Crystal record: TaIr (Pm-3m)

TaIr was built from TiIr (Pm-3m) by replacing Ti by Ta.

We optimised the atoms and lattice with plane-wave r2SCAN in VASP, keeping the symmetry. For comparison we relaxed it with PBEsol (Quantum ESPRESSO), the machine-learned potential PET-OMat-S and LDA (VASP).

Computing times, on virtual CPUs of a shared Intel Xeon server
Method | k-points | One run
r2SCAN (VASP) | 12×12×12 | not given
r2SCAN (GPAW) | 12×12×12 | 2 min on 2 CPUs
PBEsol (Quantum ESPRESSO) | 12×12×12 | not given
LDA (VASP) | 12×12×12 | not given
rSCAN (GPAW) | 12×12×12 | 81 s on 2 CPUs
r2SCAN+SOC (VASP) | 12×12×12 | not given
RPA@PBEsol (VASP) | n/a | not given
PET-OMat-S | n/a | under 1 s on 1 CPU
One run is the wall time to compute the 2-atom cell from scratch, at fixed geometry with those k-points, plus any analysis of its bands, orbitals and charges, which differs between methods. The RPA's time for a cell covers about twenty starts of its program, on the primitive cell and several k-meshes, which count as one run.

A machine-learned potential finds that this structure, once disturbed, distorts and gains at least 323 meV per atom. The Fermi velocity is from interpolated bands, which at times puts it 10 to 20% too low. The density of states is a broadened average over interpolated bands, and can be 20% or more from the value at the Fermi level itself.

Property | r2SCAN | PBEsol | PET-OMat-S | LDA
Formation energy (eV/atom) | −0.300 | −0.247 | −0.282 | −0.241
Volume per atom (Å³) | 16.34 | 16.02 | 16.60 | 15.87
Density of states at E_F (states/eV per atom) | 1.25 | 1.31 | n/a | 1.32
Highest phonon at Γ (cm⁻¹) | n/a | 73 | 77 | 70
Mean Fermi velocity (10⁵ m/s) | 5.0 | 4.9 | n/a | 4.9

It has no band gap in r2SCAN, and the states at the Fermi level are mainly Ir d and Ta d. The hybrid HSE06 in the program VASP has no result, as it failed a test of convergence.

At 0 K, PBEsol finds no imaginary vibration at the zone centre, though PET-OMat-S finds it unstable against strain. The RPA's numerical error is about 5 meV per atom in a crystal with a clear gap and 15 in one without (40 in a magnetic metal), or at times three times that, so it doesn't resolve smaller differences. In RPA@PBEsol (VASP), at the r2SCAN geometry and so with some strain energy, this crystal's formation energy from the elements is −0.295 eV/atom.

The crystal is cubic (Pm-3m). Its primitive cell in JSON:
{"lattice_angstrom": [[3.1973, 0.0, 0.0], [0.0, 3.1973, 0.0], [0.0, 0.0, 3.1973]], "species": ["Ta", "Ir"], "fractional": [[0.0, 0.0, 0.0], [0.5, 0.5, 0.5]]}